Magnetic moments of Hf6Mn8Fe8Si7 (R3m)

The starting structure is that of Ta6Fe16Si7 (Fm-3m), with the Fe on one of its sites replaced by Mn, and Ta replaced by Hf.

VASP relaxed the atoms and the lattice in PBE, with PBE PAW potentials (Si, Mn_pv, Fe_pv, Hf_pv), a 520 eV cutoff, Gaussian smearing of 0.1 eV and 4×4×4 k-points along the computed cell's own vectors. The spins are collinear and spin–orbit coupling is left out, so no moment has an orbital part. An atom's moment is the part within a sphere round it, so the atoms' moments needn't add up to the cell's. In a test, such moments on V to Ni lay typically 0.2 to 0.4 μB from measured ordered moments. In a test, a search of spin orders like the one below ended with antiparallel spins for three in four known antiferromagnets, and with parallel ones for seven in eight ferromagnets.

Computing times, on virtual CPUs of a shared Intel Xeon server
Method | k-points | Work | Runs | Total CPU time
PBE (VASP) | 4×4×4 | 1 cell of 29 atoms, relaxed | 7 | 7.1 h
A total includes any relaxation, mostly from another method's geometry, and further runs for band edges, spin states, other properties or references, whose cells and meshes can differ.

The PBE formation energy is against the pure elements, each relaxed by the same method, and has no fitted corrections. In a test on known compounds, such values lay typically 0.05 eV per atom from measured enthalpies, and over 0.18 in one case of ten. It doesn't show whether the crystal is stable against other compounds.

Property | Method and value
Net spin moment of the 29-atom cell | PBE gives 9.35 μB
Formation energy | PBE gives −0.534 eV/atom
Volume | PBE gives 13.09 Å³ per atom

In PBE the state given has antiparallel spins that don't cancel, and no gap or one of under 0.1 eV. Its spins started with sizes of 4 μB on Mn. The crystal was first relaxed from a start with parallel spins, and two other patterns of signs were then tried at that geometry. The lower lay 8 meV per atom of Mn below the first state, so it was relaxed in its turn and is the one given. The first had parallel spins, with a net moment of 13.02 μB for this cell. So small a difference leaves the true order open. The relaxation kept the symmetry of the atoms and their starting spins. Any distortions of under 0.02 Å were then averaged out. The crystal started in the space group Fm-3m and ended in R3m. That change may belong to this one state at 0 K, and need not be seen in a sample.

The crystal is trigonal, R3m (No. 160, hexagonal axes), with a = 8.134 Å, c = 19.871 Å. These and the sites are of the conventional cell, and the computed one has 29 atoms.

Element | Site | Position | Spin moment in PBE (μB)
Si | 3a | 0, 0, 0.5029 | −0.04
Si | 9b | 0.3348, 0.1674, 0.1664 | −0.02
Si | 9b | 0.0032, 0.5016, 0.0004 | −0.02
Mn | 3a | 0, 0, 0.3796 | 1.78
Mn | 9b | 0.0102, 0.5051, 0.1259 | 1.79
Mn | 9b | 0.1700, 0.3400, 0.2070 | 1.74
Mn | 3a | 0, 0, 0.6247 | −2.01
Fe | 3a | 0, 0, 0.1746 | −0.02
Fe | 9b | 0.4681, 0.2340, 0.0580 | −0.34
Fe | 9b | 0.1985, 0.0993, 0.2744 | 0.19
Fe | 3a | 0, 0, 0.8246 | 0.09
Hf | 9b | 0.1324, 0.2649, 0.0663 | −0.08
Hf | 9b | 0.5337, 0.0673, 0.2662 | −0.08